Relaxed structures: BaZrGeO5

In BaZrGeO5, one Ge atom in 4 was replaced by Al, Sb or Bi. All runs used one cell of 32 atoms, in which the atoms and the lattice relaxed.

BaZrGeO5 (C2/c), relaxed in HSE06:
{"group": "C2/c", "cell": {"a": 7.176, "b": 9.568, "c": 7.644, "beta": 113.79}, "sites": [["Ba", "4e", 0, 0.3308, 0.25], ["Ge", "4e", 0, 0.3135, 0.75], ["O", "4e", 0, 0.065, 0.25], ["O", "8f", 0.0896, 0.2073, 0.6112], ["O", "8f", 0.1912, 0.4263, 0.9025], ["Zr", "4a", 0, 0, 0]]}

Al substituting for Ge in BaZrGeO5 (C2/c), 1 in 4, spin-polarized, relaxed in HSE06:
32
Lattice="7.1289 0 -0.0167 -0.4835 -4.7825 -7.0945 -0.4835 4.7825 -7.0945" pbc="T T T"
O 5.465 -0.615 -12.432
O 2.726 -0.693 -11.351
Zr 4.678 -0.025 -10.763
O 4.899 -1.981 -9.884
O 1.326 2.826 -9.898
O 6.338 0.706 -9.797
Ge 3.851 -2.993 -8.879
Ba 0.287 -1.594 -8.87
O 3.851 0.607 -8.879
Al 0.287 1.815 -8.87
Ba 3.851 3.192 -8.879
O 1.364 0.706 -7.96
O 2.804 -1.981 -7.873
O 6.377 2.826 -7.859
O 4.76 -4.085 -7.826
Zr -0.457 4.736 -7.151
Zr 3.024 -0.025 -6.994
O 4.976 -0.693 -6.406
O 1.458 4.08 -6.414
O -0.186 -2.791 -6.308
O 3.391 1.963 -6.275
Ba 5.906 1.613 -5.363
Ba 2.279 -3.169 -5.3
Ge 5.873 -1.791 -5.347
O 2.237 -0.615 -5.325
Ge 2.313 2.991 -5.316
O 4.794 -2.819 -4.388
O 1.243 1.992 -4.338
O 6.727 -0.703 -4.248
Zr 1.514 -0.046 -3.495
O 3.426 0.698 -2.836
O 0.77 0.649 -1.776

Al substituting for Ge in BaZrGeO5 (C2/c), 1 in 4, spin-polarized, relaxed in PBEsol:
32
Lattice="7.0987 0 0.0194 -0.5175 -4.7752 -7.0445 -0.5175 4.7752 -7.0445" pbc="T T T"
O 5.436 -0.613 -12.262
O 2.641 -0.691 -11.252
Zr 4.543 -0.023 -10.608
O 4.851 -1.995 -9.787
O 1.293 2.818 -9.843
O 6.272 0.725 -9.706
Ge 3.79 -3.018 -8.794
Ba 0.241 -1.585 -8.803
O 3.79 0.616 -8.794
Al 0.241 1.839 -8.803
Ba 3.79 3.149 -8.794
O 1.308 0.725 -7.881
O 2.728 -1.995 -7.8
O 4.676 -4.104 -7.698
O 6.287 2.818 -7.744
Zr -0.505 4.736 -7.082
Zr 3.037 -0.023 -6.979
O 1.448 4.083 -6.422
O -0.196 -2.782 -6.269
O 4.938 -0.691 -6.335
O 3.375 1.958 -6.229
Ba 2.264 -3.157 -5.294
Ge 5.831 -1.789 -5.251
O 2.144 -0.613 -5.325
Ge 2.266 2.986 -5.291
Ba 5.833 1.618 -5.248
O 4.723 -2.817 -4.314
O 1.195 1.993 -4.293
O 6.649 -0.692 -4.12
Zr 1.503 -0.04 -3.48
O 3.422 0.672 -2.844
O 0.758 0.669 -1.759

Al substituting for Ge in BaZrGeO5 (C2/c), 1 in 4, spin-polarized, relaxed in r2SCAN:
32
Lattice="7.1099 0 0.0241 -0.5228 -4.7991 -7.0876 -0.5228 4.7991 -7.0876" pbc="T T T"
O 5.417 -0.615 -12.349
O 2.637 -0.713 -11.318
Zr 4.559 -0.026 -10.69
O 1.274 2.838 -9.891
O 4.842 -1.995 -9.836
O 6.265 0.737 -9.747
Ba 0.235 -1.59 -8.857
Al 0.235 1.845 -8.857
Ge 3.79 -3.018 -8.844
O 3.79 0.622 -8.844
Ba 3.79 3.186 -8.844
O 2.739 -1.995 -7.853
O 1.315 0.737 -7.942
O 4.68 -4.096 -7.756
O 6.306 2.838 -7.798
Zr -0.504 4.755 -7.131
Zr 3.021 -0.026 -6.999
O 4.944 -0.713 -6.371
O 1.446 4.084 -6.439
O -0.209 -2.8 -6.297
O 3.363 1.965 -6.252
Ba 2.261 -3.184 -5.317
Ge 5.834 -1.804 -5.288
O 2.163 -0.615 -5.34
Ba 5.842 1.615 -5.284
Ge 2.269 2.995 -5.313
O 4.741 -2.835 -4.35
O 1.202 1.999 -4.328
O 6.657 -0.715 -4.162
Zr 1.497 -0.044 -3.494
O 3.423 0.703 -2.846
O 0.758 0.663 -1.769

Al substituting for Ge in BaZrGeO5 (C2/c), 1 in 4, spin-polarized, relaxed in r2SCAN+rVV10:
32
Lattice="7.0625 0 0.0442 -0.5395 -4.7898 -7.0651 -0.5395 4.7898 -7.0651" pbc="T T T"
O 5.374 -0.623 -12.281
O 2.576 -0.716 -11.263
Zr 4.493 -0.028 -10.639
O 1.249 2.835 -9.858
O 4.792 -1.993 -9.788
O 6.2 0.746 -9.707
Ge 3.74 -3.017 -8.804
Ba 0.208 -1.574 -8.826
O 3.74 0.627 -8.804
Al 0.208 1.848 -8.826
Ba 3.74 3.182 -8.804
O 1.279 0.746 -7.901
O 2.687 -1.993 -7.819
O 4.612 -4.089 -7.695
O 6.23 2.835 -7.749
Zr -0.522 4.75 -7.107
Zr 2.986 -0.028 -6.968
O 1.44 4.072 -6.444
O -0.218 -2.795 -6.275
O 4.903 -0.716 -6.345
O 3.337 1.956 -6.222
Ba 2.229 -3.185 -5.296
O 2.105 -0.623 -5.326
Ge 2.239 2.989 -5.297
Ge 5.78 -1.8 -5.246
Ba 5.79 1.604 -5.246
O 4.682 -2.834 -4.321
O 1.175 1.995 -4.311
O 6.579 -0.718 -4.098
Zr 1.479 -0.04 -3.479
O 3.407 0.701 -2.847
O 0.748 0.677 -1.761

Sb substituting for Ge in BaZrGeO5 (C2/c), 1 in 4, spin-polarized, relaxed in HSE06:
32
Lattice="7.2711 0 -0.0448 -0.467 -4.8042 -7.0592 -0.467 4.8042 -7.0592" pbc="T T T"
Zr 6.3 0.009 -14.108
O 5.539 -0.58 -12.346
O 2.821 -0.707 -11.342
Zr 4.712 0.009 -10.613
O -0.614 0.556 -9.898
O 5.033 -1.975 -9.821
Ge 3.961 -2.986 -8.852
O 3.961 0.66 -8.852
Ba 3.961 3.217 -8.852
Ba 0.325 -1.718 -8.83
Sb 0.325 1.875 -8.83
O 2.889 -1.975 -7.883
O 4.87 -4.051 -7.78
O 1.264 0.556 -7.761
O 6.288 2.821 -7.639
Zr 3.209 0.009 -7.091
O 5.1 -0.707 -6.362
O 1.425 4.095 -6.368
O -0.164 -2.801 -6.276
O 3.403 2.005 -6.308
Ba 2.473 -3.15 -5.427
O 2.383 -0.58 -5.358
Ge 6.046 -1.786 -5.33
Ge 2.343 3.018 -5.315
Ba 5.916 1.654 -5.217
O 4.986 -2.799 -4.337
O 6.964 -0.709 -4.277
O 1.281 2.003 -4.324
Zr 1.621 0.009 -3.596
O 2.1 -1.984 -3.005
O 3.518 0.753 -2.865
O 0.792 0.457 -1.77

Sb substituting for Ge in BaZrGeO5 (C2/c), 1 in 4, spin-polarized, relaxed in PBEsol:
32
Lattice="7.2154 0 -0.0221 -0.4854 -4.8014 -7.0484 -0.4854 4.8014 -7.0484" pbc="T T T"
Zr 6.21 0.017 -14.065
O 5.449 -0.604 -12.315
O 2.745 -0.7 -11.284
Zr 4.638 0.006 -10.582
O -0.617 0.525 -9.942
O 4.988 -1.972 -9.794
Ge 3.903 -2.985 -8.824
Ba 0.295 -1.714 -8.813
O 3.903 0.684 -8.824
Sb 0.295 1.849 -8.813
Ba 3.903 3.225 -8.824
O 2.818 -1.972 -7.854
O 4.793 -4.052 -7.72
O 1.207 0.525 -7.684
O 6.208 2.834 -7.621
Zr 3.168 0.006 -7.067
O 5.061 -0.7 -6.365
O 1.412 4.103 -6.389
O -0.152 -2.8 -6.265
O 3.381 2.003 -6.294
Ba 2.437 -3.152 -5.408
Ge 5.985 -1.782 -5.298
O 2.357 -0.604 -5.333
Ge 2.306 3.019 -5.302
Ba 5.854 1.649 -5.192
O 4.91 -2.799 -4.306
O 1.228 2.001 -4.313
O 6.879 -0.699 -4.212
Zr 1.596 0.017 -3.584
O 2.083 -1.968 -2.979
O 3.498 0.749 -2.88
O 0.781 0.484 -1.765

Sb substituting for Ge in BaZrGeO5 (C2/c), 1 in 4, spin-polarized, relaxed in r2SCAN:
32
Lattice="7.2426 0 -0.0224 -0.487 -4.8202 -7.0774 -0.487 4.8202 -7.0774" pbc="T T T"
Zr 6.234 0.011 -14.119
O 5.476 -0.593 -12.358
O 2.758 -0.725 -11.337
Zr 4.659 0.009 -10.622
O -0.623 0.562 -9.954
O 4.997 -1.974 -9.82
Ge 3.918 -2.989 -8.861
O 3.918 0.679 -8.861
Ba 3.918 3.244 -8.861
Ba 0.297 -1.715 -8.85
Sb 0.297 1.881 -8.85
O 2.839 -1.974 -7.901
O 4.81 -4.048 -7.76
O 1.216 0.562 -7.745
O 6.23 2.833 -7.634
Zr 3.176 0.009 -7.1
O 5.078 -0.725 -6.384
O 1.416 4.1 -6.398
O -0.164 -2.815 -6.284
O 3.38 2.009 -6.31
Ba 2.456 -3.174 -5.441
O 2.36 -0.593 -5.364
Ge 6.009 -1.797 -5.324
Ge 2.314 3.023 -5.32
Ba 5.867 1.646 -5.203
O 4.943 -2.811 -4.334
O 1.244 2.005 -4.338
O 6.907 -0.721 -4.246
Zr 1.602 0.011 -3.603
O 2.093 -1.987 -3.01
O 3.513 0.772 -2.884
O 0.784 0.463 -1.772

Sb substituting for Ge in BaZrGeO5 (C2/c), 1 in 4, spin-polarized, relaxed in r2SCAN+rVV10:
32
Lattice="7.1917 0 -0.0074 -0.4982 -4.8083 -7.0594 -0.4982 4.8083 -7.0594" pbc="T T T"
Zr 6.16 0.01 -14.066
O 5.416 -0.603 -12.31
O 2.703 -0.728 -11.282
Zr 4.605 0.011 -10.583
O -0.624 0.567 -9.949
O 4.954 -1.965 -9.78
Ge 3.872 -2.979 -8.829
Ba 0.276 -1.702 -8.825
O 3.872 0.692 -8.829
Sb 0.276 1.883 -8.825
Ba 3.872 3.246 -8.829
O 2.79 -1.965 -7.878
O 4.747 -4.032 -7.71
O 1.176 0.567 -7.701
O 6.159 2.823 -7.594
Zr 3.14 0.011 -7.075
O 5.042 -0.728 -6.376
O 1.407 4.085 -6.398
O -0.161 -2.811 -6.266
O 3.353 2.002 -6.283
Ba 2.431 -3.176 -5.427
Ge 5.957 -1.794 -5.299
O 2.329 -0.603 -5.348
Ge 2.285 3.014 -5.3
Ba 5.811 1.633 -5.171
O 4.889 -2.806 -4.315
O 1.212 1.997 -4.325
O 6.836 -0.723 -4.2
Zr 1.584 0.01 -3.591
O 2.083 -1.985 -3.005
O 3.496 0.776 -2.889
O 0.774 0.467 -1.766

Bi substituting for Ge in BaZrGeO5 (C2/c), 1 in 4, spin-polarized, relaxed in HSE06:
32
Lattice="7.2772 0 -0.0272 -0.4847 -4.8309 -7.077 -0.4847 4.8309 -7.077" pbc="T T T"
Zr 6.263 0.032 -14.118
O 5.431 -0.583 -12.4
O 2.758 -0.705 -11.352
Zr 4.676 0.005 -10.633
O -0.641 0.444 -10.026
O 5 -1.979 -9.847
Ge 3.942 -2.989 -8.863
O 3.942 0.682 -8.863
Ba 3.942 3.262 -8.863
Ba 0.304 -1.753 -8.85
Bi 0.304 1.847 -8.85
O 2.885 -1.979 -7.88
O 4.862 -4.048 -7.797
O 1.249 0.444 -7.673
O 6.231 2.89 -7.631
Zr 3.208 0.005 -7.093
O 5.127 -0.705 -6.375
O 1.388 4.11 -6.376
O -0.167 -2.82 -6.28
O 3.375 2.026 -6.321
Ba 2.473 -3.16 -5.436
Ge 6.049 -1.788 -5.328
O 2.454 -0.583 -5.326
Ge 2.321 3.043 -5.322
Ba 5.897 1.671 -5.214
O 4.995 -2.805 -4.329
O 6.981 -0.721 -4.274
O 1.259 2.011 -4.342
Zr 1.622 0.032 -3.609
O 2.139 -1.941 -3.019
O 3.508 0.782 -2.853
O 0.788 0.443 -1.773

Bi substituting for Ge in BaZrGeO5 (C2/c), 1 in 4, spin-polarized, relaxed in PBEsol:
32
Lattice="7.2221 0 -0.0108 -0.4968 -4.8223 -7.0693 -0.4968 4.8223 -7.0693" pbc="T T T"
Zr 6.187 0.032 -14.086
O 5.354 -0.603 -12.374
O 2.698 -0.699 -11.3
Zr 4.613 0.007 -10.608
O -0.632 0.423 -10.074
O 4.968 -1.971 -9.824
Ge 3.893 -2.982 -8.843
Ba 0.282 -1.747 -8.838
O 3.893 0.707 -8.843
Bi 0.282 1.832 -8.838
Ba 3.893 3.266 -8.843
O 2.818 -1.971 -7.863
O 4.793 -4.044 -7.744
O 1.196 0.423 -7.602
O 6.149 2.889 -7.597
Zr 3.172 0.007 -7.078
O 5.087 -0.699 -6.386
O 1.381 4.115 -6.394
O -0.151 -2.816 -6.274
O 3.357 2.022 -6.312
Ba 2.446 -3.159 -5.426
Ge 5.993 -1.784 -5.308
O 2.432 -0.603 -5.312
Ge 2.289 3.038 -5.31
Ba 5.837 1.663 -5.192
O 4.926 -2.801 -4.305
O 1.211 2.006 -4.333
O 6.901 -0.707 -4.223
Zr 1.599 0.032 -3.601
O 2.133 -1.933 -3.02
O 3.49 0.778 -2.874
O 0.779 0.457 -1.769

Bi substituting for Ge in BaZrGeO5 (C2/c), 1 in 4, spin-polarized, relaxed in r2SCAN:
32
Lattice="7.2429 0 -0.0011 -0.5078 -4.8485 -7.0952 -0.5078 4.8485 -7.0952" pbc="T T T"
Zr 6.186 0.032 -14.125
O 5.338 -0.597 -12.417
O 2.682 -0.725 -11.338
Zr 4.614 0.006 -10.64
O -0.649 0.442 -10.103
O 4.957 -1.976 -9.844
Ge 3.892 -2.989 -8.87
Ba 0.271 -1.754 -8.869
O 3.892 0.706 -8.87
Bi 0.271 1.843 -8.869
Ba 3.892 3.295 -8.87
O 2.827 -1.976 -7.896
O 4.795 -4.042 -7.776
O 1.191 0.442 -7.635
O 6.165 2.907 -7.622
Zr 3.17 0.006 -7.099
O 5.102 -0.725 -6.402
O 1.374 4.118 -6.399
O -0.167 -2.837 -6.287
O 3.345 2.033 -6.321
Ba 2.452 -3.186 -5.445
Ge 6.005 -1.8 -5.322
O 2.446 -0.597 -5.322
Ge 2.287 3.049 -5.322
Ba 5.84 1.663 -5.199
O 1.216 2.012 -4.356
O 4.947 -2.816 -4.324
O 6.918 -0.73 -4.245
Zr 1.598 0.032 -3.615
O 2.127 -1.941 -3.022
O 3.497 0.806 -2.869
O 0.778 0.449 -1.774

Bi substituting for Ge in BaZrGeO5 (C2/c), 1 in 4, spin-polarized, relaxed in r2SCAN+rVV10:
32
Lattice="7.1841 0 0.0195 -0.5238 -4.8387 -7.076 -0.5238 4.8387 -7.076" pbc="T T T"
Zr 6.098 0.032 -14.064
O 5.236 -0.609 -12.374
O 2.607 -0.729 -11.266
Zr 4.546 0.008 -10.595
O -0.651 0.441 -10.113
O 4.903 -1.965 -9.798
Ge 3.835 -2.979 -8.833
Ba 0.243 -1.744 -8.843
O 3.835 0.722 -8.833
Bi 0.243 1.829 -8.843
Ba 3.835 3.302 -8.833
O 2.767 -1.965 -7.867
O 4.721 -4.025 -7.719
O 1.137 0.441 -7.572
O 6.089 2.901 -7.584
Zr 3.125 0.008 -7.07
O 5.063 -0.729 -6.399
O 1.355 4.108 -6.388
O -0.164 -2.836 -6.267
O 3.309 2.029 -6.291
Ba 2.423 -3.19 -5.424
Ge 5.943 -1.797 -5.295
O 2.435 -0.609 -5.292
Ge 2.251 3.042 -5.294
Ba 5.772 1.649 -5.166
O 4.886 -2.81 -4.299
O 1.175 2.003 -4.342
O 6.839 -0.731 -4.202
Zr 1.573 0.032 -3.602
O 2.105 -1.938 -3.006
O 3.474 0.814 -2.87
O 0.767 0.456 -1.767
